Relaxed structures: WMoNiAl

In WMoNiAl, every Ni atom was replaced by Co, Ir or Pt. Each began in the structure of WMoNiAl, and the atoms and the lattice relaxed within its symmetry.

WMoNiAl (F-43m), relaxed in BEEF-vdW (VASP):
{"group": "F-43m", "cell": {"a": 6.146}, "sites": [["Al", "4b", 0, 0, 0.5], ["Mo", "4d", 0.25, 0.25, 0.75], ["Ni", "4c", 0.25, 0.25, 0.25], ["W", "4a", 0, 0, 0]]}

WMoNiAl (F-43m), relaxed in HISS (our DFT code):
{"group": "F-43m", "cell": {"a": 6.071}, "sites": [["Al", "4b", 0, 0, 0.5], ["Mo", "4d", 0.25, 0.25, 0.75], ["Ni", "4c", 0.25, 0.25, 0.25], ["W", "4a", 0, 0, 0]]}

WMoCoAl (F-43m), relaxed in PBEsol (our DFT code):
{"group": "F-43m", "cell": {"a": 6.038}, "sites": [["Al", "4b", 0, 0, 0.5], ["Co", "4c", 0.25, 0.25, 0.25], ["Mo", "4d", 0.25, 0.25, 0.75], ["W", "4a", 0, 0, 0]]}

WMoCoAl (F-43m), relaxed in LDA (VASP):
{"group": "F-43m", "cell": {"a": 5.999}, "sites": [["Al", "4b", 0, 0, 0.5], ["Co", "4c", 0.25, 0.25, 0.25], ["Mo", "4d", 0.25, 0.25, 0.75], ["W", "4a", 0, 0, 0]]}

WMoCoAl (F-43m), relaxed in HSE06 (our DFT code):
{"group": "F-43m", "cell": {"a": 6.046}, "sites": [["Al", "4b", 0, 0, 0.5], ["Co", "4c", 0.25, 0.25, 0.25], ["Mo", "4d", 0.25, 0.25, 0.75], ["W", "4a", 0, 0, 0]]}

WMoIrAl (F-43m), relaxed in PBEsol (our DFT code):
{"group": "F-43m", "cell": {"a": 6.169}, "sites": [["Al", "4b", 0, 0, 0.5], ["Ir", "4c", 0.25, 0.25, 0.25], ["Mo", "4d", 0.25, 0.25, 0.75], ["W", "4a", 0, 0, 0]]}

WMoIrAl (F-43m), relaxed in LDA (VASP):
{"group": "F-43m", "cell": {"a": 6.139}, "sites": [["Al", "4b", 0, 0, 0.5], ["Ir", "4d", 0.25, 0.25, 0.75], ["Mo", "4c", 0.25, 0.25, 0.25], ["W", "4a", 0, 0, 0]]}

WMoIrAl (F-43m), relaxed in HSE06 (our DFT code):
{"group": "F-43m", "cell": {"a": 6.172}, "sites": [["Al", "4b", 0, 0, 0.5], ["Ir", "4d", 0.25, 0.25, 0.75], ["Mo", "4c", 0.25, 0.25, 0.25], ["W", "4a", 0, 0, 0]]}

WMoPtAl (F-43m), relaxed in PBEsol (our DFT code):
{"group": "F-43m", "cell": {"a": 6.214}, "sites": [["Al", "4b", 0, 0, 0.5], ["Mo", "4d", 0.25, 0.25, 0.75], ["Pt", "4c", 0.25, 0.25, 0.25], ["W", "4a", 0, 0, 0]]}

WMoPtAl (F-43m), relaxed in LDA (VASP):
{"group": "F-43m", "cell": {"a": 6.18}, "sites": [["Al", "4b", 0, 0, 0.5], ["Mo", "4d", 0.25, 0.25, 0.75], ["Pt", "4c", 0.25, 0.25, 0.25], ["W", "4a", 0, 0, 0]]}

WMoPtAl (F-43m), relaxed in BEEF-vdW (VASP):
{"group": "F-43m", "cell": {"a": 6.29}, "sites": [["Al", "4b", 0, 0, 0.5], ["Mo", "4c", 0.25, 0.25, 0.25], ["Pt", "4d", 0.25, 0.25, 0.75], ["W", "4a", 0, 0, 0]]}

WMoPtAl (F-43m), relaxed in HISS (our DFT code):
{"group": "F-43m", "cell": {"a": 6.211}, "sites": [["Al", "4b", 0, 0, 0.5], ["Mo", "4c", 0.25, 0.25, 0.25], ["Pt", "4d", 0.25, 0.25, 0.75], ["W", "4a", 0, 0, 0]]}

WMoPtAl (F-43m), relaxed in HSE06 (our DFT code):
{"group": "F-43m", "cell": {"a": 6.227}, "sites": [["Al", "4b", 0, 0, 0.5], ["Mo", "4d", 0.25, 0.25, 0.75], ["Pt", "4c", 0.25, 0.25, 0.25], ["W", "4a", 0, 0, 0]]}

WMoPtAl (F-43m), held on the lattice of WMoNiAl, relaxed in r2SCAN (our DFT code):
{"group": "F-43m", "cell": {"a": 6.097}, "sites": [["Al", "4b", 0, 0, 0.5], ["Mo", "4d", 0.25, 0.25, 0.75], ["Pt", "4c", 0.25, 0.25, 0.25], ["W", "4a", 0, 0, 0]]}

WMoPtAl (F-43m), held on the lattice of WMoNiAl, relaxed in PBEsol (our DFT code):
{"group": "F-43m", "cell": {"a": 6.071}, "sites": [["Al", "4b", 0, 0, 0.5], ["Mo", "4c", 0.25, 0.25, 0.25], ["Pt", "4d", 0.25, 0.25, 0.75], ["W", "4a", 0, 0, 0]]}

WMoPtAl (F-43m), held on the lattice of WMoNiAl, relaxed in LDA (VASP):
{"group": "F-43m", "cell": {"a": 6.031}, "sites": [["Al", "4b", 0, 0, 0.5], ["Mo", "4c", 0.25, 0.25, 0.25], ["Pt", "4d", 0.25, 0.25, 0.75], ["W", "4a", 0, 0, 0]]}

WMoPtAl (F-43m), held on the lattice of WMoNiAl, relaxed in HSE06 (our DFT code):
{"group": "F-43m", "cell": {"a": 6.086}, "sites": [["Al", "4b", 0, 0, 0.5], ["Mo", "4c", 0.25, 0.25, 0.25], ["Pt", "4d", 0.25, 0.25, 0.75], ["W", "4a", 0, 0, 0]]}
